Relaxed structures: Ba2ScTaO6

In Ba2ScTaO6, every Ta atom was replaced by Nb or Bi. Each began in the structure of Ba2ScTaO6, and the atoms and the lattice relaxed within its symmetry.

Ba2ScNbO6 (Amm2), relaxed in PBE (VASP):
{"group": "Amm2", "cell": {"a": 8.321, "b": 5.916, "c": 5.942}, "sites": [["Ba", "4c", 0.27, 0, 0.9973], ["Nb", "2a", 0, 0, 0.4744], ["O", "4c", 0.2324, 0, 0.5197], ["O", "4d", 0, 0.2434, 0.2648], ["O", "4e", 0.5, 0.2487, 0.2568], ["Sc", "2b", 0.5, 0, 0.5059]]}

Ba2ScBiO6 (P4/mmm), unstable to distortion according to a learned potential, relaxed in PBE (VASP):
{"group": "P4/mmm", "cell": {"a": 4.265, "c": 8.509}, "sites": [["Ba", "2g", 0, 0, 0.272], ["Bi", "1c", 0.5, 0.5, 0], ["O", "2e", 0, 0.5, 0.5], ["O", "2f", 0, 0.5, 0], ["O", "2h", 0.5, 0.5, 0.246], ["Sc", "1d", 0.5, 0.5, 0.5]]}

Ba2ScBiO6 (Amm2), held on the lattice of Ba2ScTaO6, relaxed in PBE (VASP):
{"group": "Amm2", "cell": {"a": 8.393, "b": 5.877, "c": 5.888}, "sites": [["Ba", "4c", 0.272, 0, 0.0059], ["Bi", "2a", 0, 0, 0.5058], ["O", "4c", 0.2463, 0, 0.5058], ["O", "4d", 0, 0.2498, 0.2556], ["O", "4e", 0.5, 0.25, 0.2558], ["Sc", "2b", 0.5, 0, 0.5059]]}
